Computed properties of AgCrSnS4 (P2/m)

This crystal was modelled from AgCrHfS4 (P2/m) by replacing Hf by Sn.

Method
Structure relaxed by PBEsol in the program VASP. Relaxed separately: the machine-learned potential PET-OMat-S.

Computing times, on virtual CPUs of a shared server
Method | k-points | One run
PBEsol (VASP) | 6×11×6 | 5.3 min on 8 CPUs
PET-OMat-S | n/a | under 1 s on 1 CPU
One run is the wall time to compute the 7-atom cell from scratch, at fixed geometry with those k-points, plus any analysis of its bands, orbitals and charges, which differs between methods.

The density of states is a broadened average over interpolated bands, and can be 20% or more from the value at the Fermi level itself. The orbitals' densities at the program's own Fermi level add up to more than the PBEsol density of states. Two such values in three are over 10% too low, and some by half. The formation energy's elemental references include the S8 molecule. The spins were started parallel, and another order may lie lower.

Structure
The crystal is monoclinic (P2/m). Its primitive cell in fractional coordinates:
a, b, c = 6.276, 3.583, 6.257 Å; α, β, γ = 90°, 89.36°, 90°
S 0.8139 0 0.7773
S 0.3518 0.5 0.7865
S 0.6482 0.5 0.2135
S 0.1861 0 0.2227
Cr 0.5 0 0
Ag 0.5 0 0.5
Sn 0 0.5 0

Stability
At 0 K, PET-OMat-S finds almost no stiffness against one strain.

Properties
Property | PBEsol | PET-OMat-S
Formation energy (eV/atom) | −0.446 | −0.436
Spin moment per atom (μB) | 0.42 | n/a
Volume per atom (Å³) | 20.10 | 21.27
Density of states at E_F (states/eV per atom) | 0.11 | n/a

It has no band gap in PBEsol, and the states at the Fermi level are mainly Cr d and S p.